Computed properties of Ba2HgAsSb (P21/m)

The starting structure is a calculated one from the Alexandria database (agm005002684).

How was it computed?
HSE06: hybrid DFT (our DFT code), gave the structure
r2SCAN: meta-GGA DFT (our DFT code), relaxed for itself
PET-OMat-S: machine-learned potential, relaxed for itself

Computing times, on virtual CPUs of a shared AMD EPYC server
Method | k-points | One run
HSE06 (our DFT code) | 4×6×3 | 66 s on 6 CPUs
HSE06 (VASP) | 2×3×2 | not given
r2SCAN (our DFT code) | 4×6×3 | 1.8 min on 1 CPU
SCAN (VASP) | 4×6×3 | not given
HSE12s (VASP) | 2×3×2 | not given
PET-OMat-S | n/a | under 1 s on 1 CPU
One run is the wall time to compute the 10-atom cell from scratch, at fixed geometry with those k-points, plus any analysis of its bands, orbitals and charges, which differs between methods. Semilocal runs correct the energies, forces and stresses of HSE06 (VASP) for a coarse k-mesh, and a single run's time leaves them out.

Spin-orbit coupling is left out of the properties listed below, though the crystal holds Hg and Sb.

Where are the atoms?
data_Ba2HgAsSb
_symmetry_space_group_name_H-M 'P21/m'
_symmetry_Int_Tables_number 11
_cell_length_a 8.177
_cell_length_b 4.742
_cell_length_c 10.026
_cell_angle_alpha 90
_cell_angle_beta 106.78
_cell_angle_gamma 90
loop_
_atom_site_label
_atom_site_fract_x
_atom_site_fract_y
_atom_site_fract_z
As1 0.1651 0.25 0.1754
Sb1 0.3031 0.25 0.698
Ba1 0.1862 0.75 0.3982
Ba2 0.7718 0.25 0.031
Hg1 0.493 0.25 0.2647

What does the calculation predict?
Property | Method and value
Band gap (eV) | HSE06 gives 0.74, r2SCAN gives 0.47
Formation energy (eV/atom) | HSE06 gives −1.001, r2SCAN gives −1.044, PET-OMat-S gives −0.827
Volume per atom (Å³) | HSE06 gives 37.22, r2SCAN gives 37.14, PET-OMat-S gives 37.92
Bulk modulus (GPa) | PET-OMat-S gives 25
Harmonic-mean hole mass (m_e) | r2SCAN gives 0.14
Shear modulus (GPa) | PET-OMat-S gives 13

In HSE06 the gap is nearly direct; the valence edge is mainly Sb p and As p. PBEsol in our DFT code disagrees on the band gap, giving 0.13 eV. Local-orbital optB88-vdW in the program CP2K disagrees on the band gap, giving 0.22 eV.

What is known of its stability?
At 0 K, PBEsol in our DFT code finds no imaginary vibration at the zone centre.